Relaxed structures: InAlAsSb

One point defect at a time was put into InAlAsSb: Al vacancy; Sb-on-Al antisite; As interstitial. The perfect cell has 28 atoms. Its lattice was held, and the atoms relaxed.

A neutral Al vacancy in InAlAsSb (R3m), 28-atom cell, spin-polarized, relaxed in r2SCAN (VASP):
{"group": "R3", "cell": {"a": 11.503, "c": 21.19}, "sites": [["Al", "9b", 0.0527, 0.8075, 0.0003], ["Al", "9b", 0.1433, 0.4215, 0.3345], ["As", "3a", 0, 0, 0.2327], ["As", "9b", 0.0495, 0.8093, 0.8843], ["As", "9b", 0.1419, 0.427, 0.2186], ["In", "3a", 0, 0, 0.8445], ["In", "9b", 0.0475, 0.8103, 0.5087], ["In", "9b", 0.1504, 0.4393, 0.8452], ["Sb", "3a", 0, 0, 0.7104], ["Sb", "9b", 0.0412, 0.8283, 0.3742], ["Sb", "9b", 0.1449, 0.4269, 0.7101]]}

A neutral Al vacancy in InAlAsSb (R3m), 28-atom cell, spin-polarized, relaxed in PBEsol (VASP) (doubtful):
{"group": "R3", "cell": {"a": 11.479, "c": 21.118}, "sites": [["Al", "9b", 0.058, 0.2473, 0.3313], ["Al", "9b", 0.1394, 0.72, 0.6662], ["As", "3a", 0, 0, 0.7621], ["As", "9b", 0.048, 0.2398, 0.4481], ["As", "9b", 0.1416, 0.7158, 0.783], ["In", "3a", 0, 0, 0.1555], ["In", "9b", 0.0439, 0.2254, 0.8208], ["In", "9b", 0.1441, 0.7136, 0.1593], ["Sb", "3a", 0, 0, 0.2896], ["Sb", "9b", 0.0515, 0.2396, 0.9561], ["Sb", "9b", 0.1699, 0.7052, 0.2942]]}

A neutral Sb-on-Al antisite in InAlAsSb (R3m), 28-atom cell, relaxed in r2SCAN (VASP):
{"group": "R3", "cell": {"a": 11.503, "c": 21.19}, "sites": [["Al", "9b", 0.0442, 0.8103, 0.0021], ["Al", "9b", 0.1425, 0.4328, 0.3332], ["As", "3a", 0, 0, 0.2043], ["As", "9b", 0.0483, 0.8112, 0.8869], ["As", "9b", 0.1434, 0.4281, 0.2181], ["In", "3a", 0, 0, 0.8439], ["In", "9b", 0.0488, 0.8085, 0.513], ["In", "9b", 0.1396, 0.423, 0.842], ["Sb", "3a", 0, 0, 0.3336], ["Sb", "3a", 0, 0, 0.7101], ["Sb", "9b", 0.054, 0.7919, 0.3813], ["Sb", "9b", 0.1397, 0.4284, 0.7094]]}

A neutral Sb-on-Al antisite in InAlAsSb (R3m), 28-atom cell, relaxed in PBEsol (VASP):
{"group": "R3", "cell": {"a": 11.479, "c": 21.118}, "sites": [["Al", "9b", 0.0423, 0.2336, 0.3334], ["Al", "9b", 0.1439, 0.7111, 0.6645], ["As", "3a", 0, 0, 0.7951], ["As", "9b", 0.0486, 0.2386, 0.4491], ["As", "9b", 0.1443, 0.7144, 0.7802], ["In", "3a", 0, 0, 0.1562], ["In", "9b", 0.0503, 0.2438, 0.8243], ["In", "9b", 0.1422, 0.7155, 0.1538], ["Sb", "3a", 0, 0, 0.2897], ["Sb", "3a", 0, 0, 0.666], ["Sb", "9b", 0.0448, 0.2379, 0.9568], ["Sb", "9b", 0.1257, 0.721, 0.2855]]}

A neutral As interstitial in InAlAsSb (R3m), 28-atom cell, relaxed in r2SCAN (VASP):
29
Lattice="-6.5213 -1.255 -7.0635 4.3475 -5.0201 -7.0635 -2.1738 -6.2751 7.0635" pbc="T T T"
In -2.11 -8.624 -10.107
In -0.018 -4.972 -9.805
In -4.402 -4.992 -9.735
Sb -1.538 -8.037 -7.422
As -2.388 -10.432 -7.044
Sb 4.161 -5.178 -6.952
Sb 0.029 -4.911 -6.969
Sb -4.434 -4.956 -6.927
Al -4.309 -2.394 -6.229
Al 2.009 -6.4 -6.053
Al -2.195 -5.985 -5.963
Al -4.446 -10.226 -5.872
As -4.254 -2.384 -3.806
As -0.035 -9.982 -3.607
As -6.554 -6.206 -3.576
As -2.16 -6.209 -3.557
As 2.111 -6.22 -3.624
As 0.001 -2.447 -3.587
As -4.41 -10 -3.477
In 0.002 -7.508 -2.684
In -4.355 -7.442 -2.742
In -2.195 -3.681 -2.729
Sb -4.171 -7.608 0.05
Sb 0.137 -7.49 0.139
Sb -2.265 -3.856 0.107
Al -2.008 -8.74 1.038
Al -4.473 -5.139 1.024
Al -0.029 -5.005 1.044
In -2.221 -6.21 4.367

A neutral As interstitial in InAlAsSb (R3m), 28-atom cell, relaxed in PBEsol (VASP):
29
Lattice="-6.5077 -1.2524 -7.0394 4.3385 -5.0096 -7.0394 -2.1692 -6.262 7.0394" pbc="T T T"
In -2.115 -8.608 -10.069
In -0.026 -4.969 -9.767
In -4.385 -4.969 -9.7
Sb -1.477 -8.035 -7.394
As -2.357 -10.476 -7.093
Sb 4.125 -5.158 -6.925
Sb -4.439 -4.919 -6.902
Sb 0.004 -4.915 -6.947
Al -4.305 -2.342 -6.226
Al 1.98 -6.405 -6.031
Al -4.397 -10.186 -5.87
Al -2.221 -5.991 -5.942
As -4.256 -2.377 -3.795
As -0.043 -9.959 -3.572
As 2.103 -6.197 -3.601
As -0.001 -2.439 -3.562
As -4.391 -9.966 -3.465
As -6.549 -6.194 -3.548
As -2.158 -6.19 -3.53
In -0.002 -7.484 -2.67
In -4.348 -7.416 -2.729
In -2.2 -3.664 -2.725
Sb -4.136 -7.601 0.048
Sb 0.157 -7.467 0.136
Sb -2.27 -3.863 0.099
Al -1.973 -8.735 1.039
Al -4.463 -5.142 1.037
Al -0.034 -4.988 1.041
In -2.224 -6.197 4.359
